Orthorhombic BaSrMgZnSi2 from first principles

BaSrMgZnSi2 was built from BaSrMg2Si2 (P4mm) by making a 1 + 1 superlattice of Mg and Zn (100) planes.

Method
The geometry is from r2SCAN (VASP, 520 eV cutoff) under symmetry constraints. Single-point runs followed with MN15-L (VASP). Values from PBEsol (VASP) and the machine-learned potential PET-OMAD-S follow a separate relaxation.

Computing times, on virtual CPUs of a shared Intel Xeon server
Method | k-points | One run
r2SCAN (VASP) | 6×6×4 | 4.7 min on 2 CPUs
PBEsol (VASP) | 6×6×4 | 1.9 min on 1 CPU
MN15-L (VASP) | 6×6×4 | 23 min on 4 CPUs
r2SCAN+rVV10 (VASP) | 6×6×4 | 11 min on 1 CPU
HSE06 (VASP) | 8×8×4 | 8.1 min on 16 CPUs
PET-OMAD-S | n/a | under 1 s on 1 CPU
One run is the wall time to compute the 6-atom cell from scratch, at fixed geometry with those k-points, plus any analysis of its bands, orbitals and charges, which differs between methods. HSE06 (VASP) takes its exact exchange from every second k-point along each axis.

Optical values are for the mean permittivity over polarisations, from direct transitions, broadened by 0.1 eV or more, and lack excitons, local fields and phonons. They have a k-mesh of their own (10×10×6), which can leave them a few per cent off. Free electrons have Gaussian fillings of 0.2 eV here, and an assumed damping of 0.1 eV. In tests on known metals, the reflectance of orange or red light was typically 5 points off, but up to 30 in coloured ones such as copper and gold. In tests on known crystals, the index and extinction at 193 nm were typically 0.1 off, and at times 0.6. MN15-L is a nonseparable meta-GGA of the Minnesota family, fitted mostly to molecules.

Structure
Orthorhombic, Pmm2 (No. 25), with a = 4.478 Å, b = 4.499 Å, c = 7.648 Å
Zn 1b (0, 1/2, 0.656)
Mg 1c (1/2, 0, 0.655)
Si 1a (0, 0, 0.451), 1d (1/2, 1/2, 0.854)
Sr 1d (1/2, 1/2, 0.338)
Ba 1a (0, 0, 0.992)

Properties
Property | r2SCAN | PBEsol | PET-OMAD-S | MN15-L
Formation energy (eV/atom) | −0.427 | −0.394 | −0.386 | n/a
Volume per atom (Å³) | 25.68 | 24.78 | 24.74 | n/a
Reflectance at 589 nm (%) | 50.6 | 54.9 | n/a | 50.6
Refractive index at 589 nm | 4.66 | 4.26 | n/a | 3.96
Extinction coefficient at 193 nm | 1.82 | 1.77 | n/a | 1.77
Bulk modulus (GPa) | n/a | n/a | 42 | n/a

It has no band gap in r2SCAN. It has none in HSE06 either.

Stability
At 0 K, PET-OMAD-S finds no imaginary vibration in a supercell of 24 atoms.